Orthorhombic Zn5S2SeTe2 from first principles

The starting structure is that of Zn5S4Se (I-4m2), with half of the S replaced by Te in one ordered arrangement.

How was it computed?
The geometry is from PBE (Quantum ESPRESSO, 45 Ry cutoff) under symmetry constraints. Values from the machine-learned potential PET-OMat-S+D3(BJ) follow a separate relaxation.

Computing times, on virtual CPUs of a shared server
Method | k-points | One run
PBE (Quantum ESPRESSO) | 6×6×6 | 2.2 min on 8 CPUs
PET-OMat-S+D3(BJ) | n/a | under 1 s on 1 CPU
One run is the wall time to compute the 10-atom cell from scratch, at fixed geometry with those k-points, plus any analysis of its bands, orbitals and charges, which differs between methods.

Spin-orbit coupling is left out of the properties listed below, though the crystal holds Te. The formation energy's elemental references include the S8 molecule.

Where are the atoms?
The crystal is orthorhombic (Imm2). Its primitive cell in extended XYZ format, in Å:
10
Lattice="0 -4.1166 0 -4.1158 0 0 2.0579 -2.0583 -14.3493" pbc="T T T"
S -2.058 -4.117 -1.719
S 0 -2.058 -4.21
Zn -2.058 -2.058 -5.459
Zn 0 -4.117 -8.272
Zn -2.058 -2.058 -11.542
Zn -2.058 -2.058 -0.459
Zn 0 -4.117 -2.966
Se -2.058 -4.117 -6.864
Te 0 -2.058 -9.909
Te -2.058 -4.117 -13.171

What is known of its stability?
At 0 K, PBE in the program VASP finds no imaginary vibration at the zone centre.

What does the calculation predict?
Property | PBE | PET-OMat-S+D3(BJ)
Band gap (eV) | 0.96 | n/a
Formation energy (eV/atom) | −0.608 | −0.597
Volume per atom (Å³) | 24.31 | 23.39
Bulk modulus (GPa) | n/a | 60
Harmonic-mean electron mass (m_e) | 0.102 | n/a
Shear modulus (GPa) | n/a | 26
Highest TO phonon at Γ (cm⁻¹) | n/a | 294

In PBE the gap is direct; the valence edge is mainly Te p. The force field Stillinger-Weber disagrees on the highest TO phonon at Γ, giving 437 cm⁻¹.